Relaxed structures: Ru2B3

The amount of Ga in Ru2B3 was varied, by putting it in place of one Ru atom in cells of 70, 40 and 10 atoms. In each cell the atoms and the lattice relaxed.

Ru2B3 (P63/mmc), relaxed in LDA (GPAW):
{"group": "P6_3/mmc", "cell": {"a": 2.873, "c": 12.651}, "sites": [["B", "2c", "1/3", "2/3", 0.25], ["B", "4f", "1/3", "2/3", 0.0308], ["Ru", "4f", "1/3", "2/3", 0.6401]]}

Ga substituting for Ru in Ru2B3 (P63/mmc), 3.57% Ga, relaxed in r2SCAN (our DFT code):
{"group": "P3", "cell": {"a": 7.71, "c": 12.767}, "sites": [["B", "1a", 0, 0, 0.5312], ["B", "1a", 0, 0, 0.749], ["B", "1a", 0, 0, 0.9692], ["B", "1b", "1/3", "2/3", 0.0284], ["B", "1b", "1/3", "2/3", 0.2508], ["B", "1b", "1/3", "2/3", 0.4743], ["B", "3d", 0.0473, 0.8095, 0.4692], ["B", "3d", 0.0476, 0.8093, 0.0307], ["B", "3d", 0.0487, 0.8105, 0.2498], ["B", "3d", 0.1328, 0.4164, 0.756], ["B", "3d", 0.1406, 0.4256, 0.5267], ["B", "3d", 0.1423, 0.4279, 0.9684], ["B", "3d", 0.4286, 0.2866, 0.531], ["B", "3d", 0.4286, 0.2871, 0.7493], ["B", "3d", 0.4289, 0.2863, 0.9698], ["B", "3d", 0.4746, 0.0952, 0.2497], ["B", "3d", 0.476, 0.0954, 0.0309], ["B", "3d", 0.4761, 0.0962, 0.4691], ["Ga", "1b", "1/3", "2/3", 0.6467], ["Ru", "1a", 0, 0, 0.1398], ["Ru", "1a", 0, 0, 0.36], ["Ru", "1b", "1/3", "2/3", 0.8559], ["Ru", "3d", 0.046, 0.8092, 0.86], ["Ru", "3d", 0.0476, 0.8079, 0.6396], ["Ru", "3d", 0.1418, 0.4273, 0.359], ["Ru", "3d", 0.1434, 0.4293, 0.139], ["Ru", "3d", 0.4285, 0.2862, 0.1401], ["Ru", "3d", 0.4287, 0.2874, 0.36], ["Ru", "3d", 0.4756, 0.0949, 0.6397], ["Ru", "3d", 0.477, 0.0973, 0.8602]]}

Ga substituting for Ru in Ru2B3 (P63/mmc), 3.57% Ga, relaxed in PBEsol (our DFT code):
{"group": "P3", "cell": {"a": 7.665, "c": 12.749}, "sites": [["B", "1a", 0, 0, 0.5262], ["B", "1a", 0, 0, 0.7492], ["B", "1a", 0, 0, 0.9714], ["B", "1b", "1/3", "2/3", 0.0308], ["B", "1b", "1/3", "2/3", 0.2509], ["B", "1b", "1/3", "2/3", 0.4687], ["B", "3d", 0.0478, 0.2387, 0.0317], ["B", "3d", 0.0483, 0.241, 0.4731], ["B", "3d", 0.0497, 0.2501, 0.2445], ["B", "3d", 0.1427, 0.7143, 0.9692], ["B", "3d", 0.1428, 0.7139, 0.5309], ["B", "3d", 0.1437, 0.7153, 0.7502], ["B", "3d", 0.4285, 0.1413, 0.7503], ["B", "3d", 0.4288, 0.1426, 0.969], ["B", "3d", 0.4296, 0.1427, 0.5309], ["B", "3d", 0.4748, 0.3795, 0.2506], ["B", "3d", 0.4753, 0.38, 0.4689], ["B", "3d", 0.4759, 0.3804, 0.0303], ["Ga", "1a", 0, 0, 0.3535], ["Ru", "1a", 0, 0, 0.144], ["Ru", "1b", "1/3", "2/3", 0.64], ["Ru", "1b", "1/3", "2/3", 0.86], ["Ru", "3d", 0.0475, 0.2374, 0.8608], ["Ru", "3d", 0.0479, 0.2395, 0.6411], ["Ru", "3d", 0.1415, 0.7144, 0.3602], ["Ru", "3d", 0.1425, 0.7126, 0.14], ["Ru", "3d", 0.4283, 0.1422, 0.3602], ["Ru", "3d", 0.4306, 0.1437, 0.1399], ["Ru", "3d", 0.4747, 0.3793, 0.6401], ["Ru", "3d", 0.4756, 0.3805, 0.8598]]}

Ga substituting for Ru in Ru2B3 (P63/mmc), 3.57% Ga, relaxed in HSE06 (our DFT code):
{"group": "P3", "cell": {"a": 7.668, "c": 12.7}, "sites": [["B", "1a", 0, 0, 0.5321], ["B", "1a", 0, 0, 0.749], ["B", "1a", 0, 0, 0.9683], ["B", "1c", "2/3", "1/3", 0.0299], ["B", "1c", "2/3", "1/3", 0.2501], ["B", "1c", "2/3", "1/3", 0.4696], ["B", "3d", 0.0954, 0.6202, 0.2498], ["B", "3d", 0.0955, 0.6195, 0.032], ["B", "3d", 0.0966, 0.6197, 0.4678], ["B", "3d", 0.1417, 0.4287, 0.7495], ["B", "3d", 0.1424, 0.4286, 0.5318], ["B", "3d", 0.1427, 0.4289, 0.969], ["B", "3d", 0.2371, 0.0464, 0.4679], ["B", "3d", 0.2379, 0.0481, 0.2498], ["B", "3d", 0.2382, 0.0475, 0.0318], ["B", "3d", 0.415, 0.2833, 0.7569], ["B", "3d", 0.424, 0.2845, 0.5273], ["B", "3d", 0.4278, 0.2854, 0.9675], ["Ga", "1c", "2/3", "1/3", 0.6473], ["Ru", "1a", 0, 0, 0.1397], ["Ru", "1a", 0, 0, 0.3601], ["Ru", "1c", "2/3", "1/3", 0.8563], ["Ru", "3d", 0.0942, 0.6186, 0.6394], ["Ru", "3d", 0.0975, 0.6204, 0.8605], ["Ru", "3d", 0.1416, 0.4286, 0.36], ["Ru", "3d", 0.1424, 0.4285, 0.1399], ["Ru", "3d", 0.2366, 0.0457, 0.8603], ["Ru", "3d", 0.2406, 0.0477, 0.6393], ["Ru", "3d", 0.4278, 0.2855, 0.3594], ["Ru", "3d", 0.4289, 0.2857, 0.1391]]}

Ga substituting for Ru in Ru2B3 (P63/mmc), 6.25% Ga, relaxed in r2SCAN (our DFT code):
{"group": "P3m1", "cell": {"a": 5.826, "c": 12.807}, "sites": [["B", "1a", 0, 0, 0.028], ["B", "1a", 0, 0, 0.2515], ["B", "1a", 0, 0, 0.4758], ["B", "1c", "2/3", "1/3", 0.5304], ["B", "1c", "2/3", "1/3", 0.75], ["B", "1c", "2/3", "1/3", 0.9709], ["B", "3d", 0.0037, 0.5019, 0.2489], ["B", "3d", 0.1662, 0.3324, 0.969], ["B", "3d", 0.169, 0.3379, 0.526], ["B", "3d", 0.1756, 0.3512, 0.7555], ["B", "3d", 0.5003, 0.0005, 0.4688], ["B", "3d", 0.5003, 0.0007, 0.0308], ["Ga", "1a", 0, 0, 0.6476], ["Ru", "1a", 0, 0, 0.856], ["Ru", "1c", "2/3", "1/3", 0.1404], ["Ru", "1c", "2/3", "1/3", 0.3596], ["Ru", "3d", 0.166, 0.3321, 0.139], ["Ru", "3d", 0.1671, 0.3341, 0.3587], ["Ru", "3d", 0.5003, 0.0005, 0.8604], ["Ru", "3d", 0.5016, 0.0033, 0.6395]]}

Ga substituting for Ru in Ru2B3 (P63/mmc), 6.25% Ga, relaxed in PBEsol (our DFT code):
{"group": "P3m1", "cell": {"a": 5.793, "c": 12.784}, "sites": [["B", "1a", 0, 0, 0.0284], ["B", "1a", 0, 0, 0.2512], ["B", "1a", 0, 0, 0.4746], ["B", "1c", "2/3", "1/3", 0.5306], ["B", "1c", "2/3", "1/3", 0.7501], ["B", "1c", "2/3", "1/3", 0.9707], ["B", "3d", 0.0033, 0.5017, 0.249], ["B", "3d", 0.1662, 0.3324, 0.969], ["B", "3d", 0.169, 0.3381, 0.5263], ["B", "3d", 0.1754, 0.3508, 0.755], ["B", "3d", 0.5003, 0.0006, 0.0309], ["B", "3d", 0.5004, 0.0008, 0.4688], ["Ga", "1a", 0, 0, 0.6473], ["Ru", "1a", 0, 0, 0.8563], ["Ru", "1c", "2/3", "1/3", 0.1405], ["Ru", "1c", "2/3", "1/3", 0.3595], ["Ru", "3d", 0.166, 0.332, 0.1392], ["Ru", "3d", 0.1671, 0.3343, 0.3588], ["Ru", "3d", 0.5003, 0.0006, 0.8603], ["Ru", "3d", 0.5014, 0.0028, 0.6396]]}

Ga substituting for Ru in Ru2B3 (P63/mmc), 6.25% Ga, relaxed in HSE06 (our DFT code):
{"group": "P3m1", "cell": {"a": 5.792, "c": 12.748}, "sites": [["B", "1a", 0, 0, 0.0291], ["B", "1a", 0, 0, 0.2509], ["B", "1a", 0, 0, 0.4722], ["B", "1c", "2/3", "1/3", 0.5309], ["B", "1c", "2/3", "1/3", 0.7507], ["B", "1c", "2/3", "1/3", 0.9701], ["B", "3d", 0.0033, 0.5017, 0.2491], ["B", "3d", 0.166, 0.332, 0.9681], ["B", "3d", 0.1701, 0.3402, 0.5258], ["B", "3d", 0.1768, 0.3535, 0.7575], ["B", "3d", 0.5004, 0.0009, 0.0318], ["B", "3d", 0.5006, 0.0012, 0.4671], ["Ga", "1a", 0, 0, 0.6491], ["Ru", "1a", 0, 0, 0.8563], ["Ru", "1c", "2/3", "1/3", 0.1403], ["Ru", "1c", "2/3", "1/3", 0.3595], ["Ru", "3d", 0.1662, 0.3325, 0.1389], ["Ru", "3d", 0.1666, 0.3332, 0.3588], ["Ru", "3d", 0.5003, 0.0007, 0.8608], ["Ru", "3d", 0.5018, 0.0037, 0.639]]}

Ga substituting for Ru in Ru2B3 (P63/mmc), 25% Ga, relaxed in r2SCAN (our DFT code):
10
Lattice="2.9261 0 0 -1.463 2.5341 0 0 0 13.0866" pbc="T T T"
B 0 1.689 0.382
Ru 1.463 0.845 1.774
B 0 1.689 3.239
Ru 1.463 0.845 4.599
B 0 1.689 6.317
B 1.463 0.845 6.687
Ga 0 1.689 8.492
B 1.463 0.845 9.955
Ru 0 1.689 11.29
B 1.463 0.845 12.697

Ga substituting for Ru in Ru2B3 (P63/mmc), 25% Ga, relaxed in PBEsol (our DFT code):
10
Lattice="2.9067 0 0 -1.4533 2.5173 0 0 0 13.0647" pbc="T T T"
B 0 1.678 0.388
Ru 1.453 0.839 1.785
B 0 1.678 3.23
Ru 1.453 0.839 4.606
B 0 1.678 6.261
B 1.453 0.839 6.691
Ga 0 1.678 8.459
B 1.453 0.839 9.943
Ru 0 1.678 11.276
B 1.453 0.839 12.685

Ga substituting for Ru in Ru2B3 (P63/mmc), 25% Ga, relaxed in LDA (GPAW):
10
Lattice="2.8849 0 0 -1.4424 2.4984 0 0 0 13.0344" pbc="T T T"
B 0 1.666 0.388
Ru 1.442 0.833 1.781
B 0 1.666 3.218
Ru 1.442 0.833 4.584
B 0 1.666 6.242
B 1.442 0.833 6.648
Ga 0 1.666 8.443
B 1.442 0.833 9.941
Ru 0 1.666 11.261
B 1.442 0.833 12.664

Ga substituting for Ru in Ru2B3 (P63/mmc), 25% Ga, relaxed in OFR2 (VASP):
10
Lattice="2.9251 0 0 -1.4626 2.5332 0 0 0 13.082" pbc="T T T"
B 0 1.689 0.388
Ru 1.463 0.844 1.779
B 0 1.689 3.237
Ru 1.463 0.844 4.602
B 0 1.689 6.296
B 1.463 0.844 6.695
Ga 0 1.689 8.484
B 1.463 0.844 9.95
Ru 0 1.689 11.287
B 1.463 0.844 12.692

Ga substituting for Ru in Ru2B3 (P63/mmc), 25% Ga, relaxed in revTPSS (VASP):
10
Lattice="2.8973 0 0 -1.4487 2.5092 0 0 0 13.1442" pbc="T T T"
B 0 1.673 0.387
Ru 1.449 0.836 1.801
B 0 1.673 3.248
Ru 1.449 0.836 4.638
B 0 1.673 6.295
B 1.449 0.836 6.735
Ga 0 1.673 8.503
B 1.449 0.836 9.995
Ru 0 1.673 11.348
B 1.449 0.836 12.771

Ga substituting for Ru in Ru2B3 (P63/mmc), 25% Ga, relaxed in HSE06 (our DFT code):
10
Lattice="2.9075 0 0 -1.4537 2.5179 0 0 0 13.0527" pbc="T T T"
B 0 1.679 0.406
Ru 1.454 0.839 1.78
B 0 1.679 3.224
Ru 1.454 0.839 4.599
B 0 1.679 6.233
B 1.454 0.839 6.661
Ga 0 1.679 8.458
B 1.454 0.839 9.954
Ru 0 1.679 11.281
B 1.454 0.839 12.667
